Computed properties of Li2Au2I3Br3 (Fmm2)

Li2Au2I3Br3 was built from Cs2Au2I3Br3 (Fmm2; itself made from CsAuBr3 by substitution) by replacing Cs by Li.

How was it computed?
PBEsol: plane-wave DFT (GPAW), gave the structure
HSEsol: hybrid DFT (VASP), at the PBEsol geometry

Computing times, on virtual CPUs of a shared server
Method | k-points | One run
PBEsol (GPAW) | 4×4×4 | 4.1 min on 2 CPUs
HSEsol (VASP) | 2×2×2 | not given
One run is the wall time to compute the 10-atom cell from scratch, at fixed geometry with those k-points, plus any analysis of its bands, orbitals and charges, which differs between methods.

An atom moved by 2.5 Å as the cell relaxed, so its bonds may not be those that it was built with. A machine-learned potential finds that this structure, once disturbed, distorts and gains at least 75 meV per atom. The HSEsol k-mesh misses a band edge, which was reached by a step of 0.13 eV along the PBEsol bands. Spin-orbit coupling is left out of the properties listed below, though the crystal holds I. The formation energy's elemental references include the Br2 molecule and the I2 molecule. In PBEsol, the conduction edge lies off the points of symmetry and was only roughly located, which at times puts the electron mass 10% or more off.

Where are the atoms?
data_Li2Au2I3Br3
_symmetry_space_group_name_H-M 'Fmm2'
_symmetry_Int_Tables_number 42
_cell_length_a 11.207
_cell_length_b 11.355
_cell_length_c 11.377
_cell_angle_alpha 90
_cell_angle_beta 90
_cell_angle_gamma 90
loop_
_atom_site_label
_atom_site_fract_x
_atom_site_fract_y
_atom_site_fract_z
Br1 0 0 0.2161
Br2 0 0.2813 0.4571
I1 0.2401 0 0.4318
I2 0 0 0.6706
Li1 0.25 0.25 0.4727
Au1 0 0 0.9538
Au2 0 0 0.4363

What does the calculation predict?
Property | PBEsol | HSEsol
Band gap (eV) | 0.35 | 0.67
Formation energy (eV/atom) | −0.669 | n/a
Volume per atom (Å³) | 36.19 | n/a
Harmonic-mean electron mass (m_e) | 0.160 | n/a

In PBEsol the gap is nearly direct; the valence edge is mainly Au d, Br p and I p; the conduction edge is mainly I p and Au d. Local-orbital PBEsol+D3(BJ) in the program SIESTA disagrees on the band gap, giving 0.00 eV. The machine-learned potential SevenNet-l3i5 has no result, as it relaxes the crystal to another structure.